Relaxed structures: Mg2LaZn3

In Mg2LaZn3, one Mg atom in 12 was replaced by Cu or Cd. All runs used one cell of 36 atoms, in which the atoms and the lattice relaxed.

Mg2LaZn3 (P6/mmm), relaxed in vdW-DF2 (VASP):
{"group": "P6/mmm", "cell": {"a": 5.825, "c": 4.552}, "sites": [["La", "1a", 0, 0, 0], ["Mg", "2c", "1/3", "2/3", 0], ["Zn", "3g", 0, 0.5, 0.5]]}

Cu substituting for Mg in Mg2LaZn3 (P6/mmm), 1 in 12, relaxed in r2SCAN (our DFT code):
{"group": "P-62m", "cell": {"a": 9.681, "c": 8.875}, "sites": [["Cu", "1a", 0, 0, 0], ["La", "3f", 0, 0.3195, 0], ["La", "3g", 0, 0.3371, 0.5], ["Mg", "1b", 0, 0, 0.5], ["Mg", "2c", "1/3", "2/3", 0], ["Mg", "2d", "1/3", "2/3", 0.5], ["Mg", "3f", 0, 0.66, 0], ["Mg", "3g", 0, 0.672, 0.5], ["Zn", "6i", 0, 0.8387, 0.241], ["Zn", "12l", 0.1677, 0.6699, 0.2506]]}

Cu substituting for Mg in Mg2LaZn3 (P6/mmm), 1 in 12, relaxed in PBEsol (our DFT code):
{"group": "P-62m", "cell": {"a": 9.584, "c": 8.839}, "sites": [["Cu", "1a", 0, 0, 0], ["La", "3f", 0, 0.319, 0], ["La", "3g", 0, 0.3373, 0.5], ["Mg", "1b", 0, 0, 0.5], ["Mg", "2c", "1/3", "2/3", 0], ["Mg", "2d", "1/3", "2/3", 0.5], ["Mg", "3f", 0, 0.6594, 0], ["Mg", "3g", 0, 0.6725, 0.5], ["Zn", "6i", 0, 0.8384, 0.2405], ["Zn", "12l", 0.1681, 0.6708, 0.2508]]}

Cu substituting for Mg in Mg2LaZn3 (P6/mmm), 1 in 12, relaxed in vdW-DF2 (VASP):
{"group": "P-62m", "cell": {"a": 10.057, "c": 9.08}, "sites": [["Cu", "1a", 0, 0, 0], ["La", "3f", 0, 0.3132, 0], ["La", "3g", 0, 0.336, 0.5], ["Mg", "1b", 0, 0, 0.5], ["Mg", "2c", "1/3", "2/3", 0], ["Mg", "2d", "1/3", "2/3", 0.5], ["Mg", "3f", 0, 0.6527, 0], ["Mg", "3g", 0, 0.6711, 0.5], ["Zn", "6i", 0, 0.8368, 0.2424], ["Zn", "12l", 0.1758, 0.6846, 0.251]]}

Cu substituting for Mg in Mg2LaZn3 (P6/mmm), 1 in 12, relaxed in HSE06 (our DFT code):
{"group": "P-62m", "cell": {"a": 9.762, "c": 8.989}, "sites": [["Cu", "1a", 0, 0, 0], ["La", "3f", 0, 0.3195, 0], ["La", "3g", 0, 0.337, 0.5], ["Mg", "1b", 0, 0, 0.5], ["Mg", "2c", "1/3", "2/3", 0], ["Mg", "2d", "1/3", "2/3", 0.5], ["Mg", "3f", 0, 0.6594, 0], ["Mg", "3g", 0, 0.672, 0.5], ["Zn", "6i", 0, 0.838, 0.2411], ["Zn", "12l", 0.1681, 0.6706, 0.2506]]}

Cd substituting for Mg in Mg2LaZn3 (P6/mmm), 1 in 12, relaxed in r2SCAN (our DFT code):
{"group": "P-62m", "cell": {"a": 9.741, "c": 8.907}, "sites": [["Cd", "1a", 0, 0, 0], ["La", "3f", 0, 0.3333, 0], ["La", "3g", 0, 0.3339, 0.5], ["Mg", "1b", 0, 0, 0.5], ["Mg", "2c", "1/3", "2/3", 0], ["Mg", "2d", "1/3", "2/3", 0.5], ["Mg", "3f", 0, 0.6668, 0], ["Mg", "3g", 0, 0.6663, 0.5], ["Zn", "6i", 0, 0.8324, 0.2518], ["Zn", "12l", 0.1688, 0.6709, 0.2497]]}

Cd substituting for Mg in Mg2LaZn3 (P6/mmm), 1 in 12, relaxed in PBEsol (our DFT code):
{"group": "P-62m", "cell": {"a": 9.635, "c": 8.878}, "sites": [["Cd", "1a", 0, 0, 0], ["La", "3f", 0, 0.3335, 0], ["La", "3g", 0, 0.334, 0.5], ["Mg", "1b", 0, 0, 0.5], ["Mg", "2c", "1/3", "2/3", 0], ["Mg", "2d", "1/3", "2/3", 0.5], ["Mg", "3f", 0, 0.6672, 0], ["Mg", "3g", 0, 0.6664, 0.5], ["Zn", "6i", 0, 0.8326, 0.2514], ["Zn", "12l", 0.1688, 0.6709, 0.2497]]}

Cd substituting for Mg in Mg2LaZn3 (P6/mmm), 1 in 12, relaxed in vdW-DF2 (VASP):
{"group": "P-62m", "cell": {"a": 10.099, "c": 9.137}, "sites": [["Cd", "1a", 0, 0, 0], ["La", "3f", 0, 0.3328, 0], ["La", "3g", 0, 0.3313, 0.5], ["Mg", "1b", 0, 0, 0.5], ["Mg", "2c", "1/3", "2/3", 0], ["Mg", "2d", "1/3", "2/3", 0.5], ["Mg", "3f", 0, 0.6655, 0], ["Mg", "3g", 0, 0.6622, 0.5], ["Zn", "6i", 0, 0.8298, 0.256], ["Zn", "12l", 0.1712, 0.6745, 0.2494]]}

Cd substituting for Mg in Mg2LaZn3 (P6/mmm), 1 in 12, relaxed in HSE06 (our DFT code):
{"group": "P-62m", "cell": {"a": 9.818, "c": 9.013}, "sites": [["Cd", "1a", 0, 0, 0], ["La", "3f", 0, 0.3334, 0], ["La", "3g", 0, 0.3339, 0.5], ["Mg", "1b", 0, 0, 0.5], ["Mg", "2c", "1/3", "2/3", 0], ["Mg", "2d", "1/3", "2/3", 0.5], ["Mg", "3f", 0, 0.667, 0], ["Mg", "3g", 0, 0.6664, 0.5], ["Zn", "6i", 0, 0.8324, 0.2516], ["Zn", "12l", 0.1689, 0.6709, 0.2498]]}
